Computed properties of ZrAuSn (P-6m2)

This crystal was built from ZrCuSn (Pnma) by replacing Cu by Au, then relaxing it anew from a structure of space group P-6m2.

How was it computed?
We optimised the atoms and lattice with plane-wave r2SCAN in VASP, keeping the symmetry. For comparison we relaxed it with PBEsol (VASP) and the machine-learned potential PET-OMAD-S.

Computing times, on virtual CPUs of a shared Intel Xeon server
Method | k-points | One run
r2SCAN (VASP) | 9×9×5 | not given
r2SCAN (GPAW) | 9×9×5 | 3 min on 6 CPUs
PBEsol (VASP) | 9×9×5 | not given
SCAN+rVV10 (VASP) | 9×9×5 | not given
revTPSS (VASP) | 9×9×5 | not given
PET-OMAD-S | n/a | under 1 s on 1 CPU
One run is the wall time to compute the 6-atom cell from scratch, at fixed geometry with those k-points, plus any analysis of its bands, orbitals and charges, which differs between methods.

The density of states is a broadened average over interpolated bands, and can be 20% or more from the value at the Fermi level itself.

Where are the atoms?
data_ZrAuSn
_symmetry_space_group_name_H-M 'P-6m2'
_symmetry_Int_Tables_number 187
_cell_length_a 4.643
_cell_length_b 4.643
_cell_length_c 6.653
_cell_angle_alpha 90
_cell_angle_beta 90
_cell_angle_gamma 120
loop_
_atom_site_label
_atom_site_fract_x
_atom_site_fract_y
_atom_site_fract_z
Au1 0.3333 0.6667 0.2172
Zr1 0 0 0
Zr2 0 0 0.5
Sn1 0.6667 0.3333 0.2614

What is known of its stability?
At 0 K, PET-OMAD-S finds no imaginary vibration in a supercell of 48 atoms. In r2SCAN another structure, of space group Pnma, lies 25 meV/atom lower.

What does the calculation predict?
Property | r2SCAN | PBEsol | PET-OMAD-S
Formation energy (eV/atom) | −0.467 | −0.511 | −0.511
Volume per atom (Å³) | 20.70 | 20.14 | 20.13
Bulk modulus (GPa) | n/a | n/a | 118
Density of states at E_F (states/eV per atom) | 0.52 | 0.54 | n/a

It has no band gap in r2SCAN, and the states at the Fermi level are mainly Zr d.